Relaxed structures: SbSeCl

In SbSeCl, a fraction x of the Cl atoms was replaced by Br. Every composition used one cell of 12 atoms with 4 of these sites, and the atoms and the lattice relaxed.

SbSeCl (P3m1), relaxed in HSE06+D3 (VASP):
{"group": "P3m1", "cell": {"a": 3.976, "c": 6.254}, "sites": [["Cl", "1c", "2/3", "1/3", 0.729], ["Sb", "1b", "1/3", "2/3", 0.0016], ["Se", "1a", 0, 0, 0.2458]]}

SbSeCl (P3m1), relaxed in LDA (CP2K):
{"group": "P3m1", "cell": {"a": 3.941, "c": 5.836}, "sites": [["Cl", "1b", "1/3", "2/3", 0.7038], ["Sb", "1c", "2/3", "1/3", 0.0035], ["Se", "1a", 0, 0, 0.2691]]}

Sb4Se4BrCl3 (P3m1), relaxed in rVV10 (our DFT code):
{"group": "P3m1", "cell": {"a": 8.13, "c": 6.112}, "sites": [["Br", "1c", "2/3", "1/3", 0.3116], ["Cl", "3d", 0.1636, 0.3273, 0.2851], ["Sb", "1b", "1/3", "2/3", 0.0002], ["Sb", "3d", 0.3311, 0.1656, 0.9915], ["Se", "1a", 0, 0, 0.733], ["Se", "3d", 0.0048, 0.5024, 0.7399]]}

Sb2Se2BrCl (Pm), relaxed in HSE06+D3 (VASP):
{"group": "Pm", "cell": {"a": 6.405, "b": 3.996, "c": 6.924, "beta": 90.21}, "sites": [["Br", "1a", 0.7105, 0, 0.3386], ["Cl", "1b", 0.7424, 0.5, 0.8255], ["Sb", "1a", 0.007, 0, 0.9986], ["Sb", "1b", 0.0061, 0.5, 0.5024], ["Se", "1a", 0.2444, 0, 0.6708], ["Se", "1b", 0.2425, 0.5, 0.1641]]}

Sb2Se2BrCl (Pm), relaxed in rVV10 (our DFT code):
{"group": "Pm", "cell": {"a": 6.188, "b": 4.077, "c": 7.054, "beta": 90.22}, "sites": [["Br", "1a", 0.6935, 0, 0.3371], ["Cl", "1b", 0.7204, 0.5, 0.8284], ["Sb", "1a", 0.0049, 0, 0.998], ["Sb", "1b", 0.0128, 0.5, 0.5018], ["Se", "1a", 0.2638, 0, 0.6712], ["Se", "1b", 0.2575, 0.5, 0.1635]]}

Sb2Se2BrCl (Pm), relaxed in r2SCAN+D3(BJ) (our DFT code):
{"group": "Pm", "cell": {"a": 6.304, "b": 3.999, "c": 6.926, "beta": 90.24}, "sites": [["Br", "1a", 0.7031, 0, 0.3383], ["Cl", "1b", 0.7321, 0.5, 0.8264], ["Sb", "1a", 0.0067, 0, 0.9983], ["Sb", "1b", 0.0093, 0.5, 0.5019], ["Se", "1a", 0.2526, 0, 0.6713], ["Se", "1b", 0.2491, 0.5, 0.1638]]}

Sb2Se2BrCl (Pm), relaxed in rev-vdW-DF2 (VASP):
{"group": "Pm", "cell": {"a": 6.231, "b": 4.016, "c": 6.949, "beta": 90.23}, "sites": [["Br", "1a", 0.6979, 0, 0.3369], ["Cl", "1b", 0.7252, 0.5, 0.8285], ["Sb", "1a", 0.0036, 0, 0.9982], ["Sb", "1b", 0.0109, 0.5, 0.5016], ["Se", "1a", 0.2604, 0, 0.671], ["Se", "1b", 0.2548, 0.5, 0.1638]]}

Sb2Se2BrCl (Pm), relaxed in LDA (CP2K):
{"group": "Pm", "cell": {"a": 6.011, "b": 3.964, "c": 6.858, "beta": 90.25}, "sites": [["Br", "1a", 0.6903, 0, 0.3371], ["Cl", "1b", 0.7164, 0.5, 0.8282], ["Sb", "1a", 0.0037, 0, 0.9977], ["Sb", "1b", 0.0131, 0.5, 0.502], ["Se", "1a", 0.2681, 0, 0.6714], ["Se", "1b", 0.2612, 0.5, 0.1636]]}

Sb4Se4Br3Cl (P3m1), relaxed in rVV10 (our DFT code):
{"group": "P3m1", "cell": {"a": 8.172, "c": 6.25}, "sites": [["Br", "3d", 0.3304, 0.1652, 0.6983], ["Cl", "1b", "1/3", "2/3", 0.7259], ["Sb", "1a", 0, 0, 0.0166], ["Sb", "3d", 0.0016, 0.5008, 0.0097], ["Se", "1c", "2/3", "1/3", 0.2558], ["Se", "3d", 0.1681, 0.3363, 0.2612]]}

Sb4Se4Br3Cl (P3m1), relaxed in r2SCAN+D3(BJ) (our DFT code):
{"group": "P3m1", "cell": {"a": 8.016, "c": 6.366}, "sites": [["Br", "3d", 0.1682, 0.3365, 0.7086], ["Cl", "1c", "2/3", "1/3", 0.7374], ["Sb", "1b", "1/3", "2/3", 0.0128], ["Sb", "3d", 0.3347, 0.1673, 0.0096], ["Se", "1a", 0, 0, 0.2476], ["Se", "3d", 0.5012, 0.0024, 0.251]]}
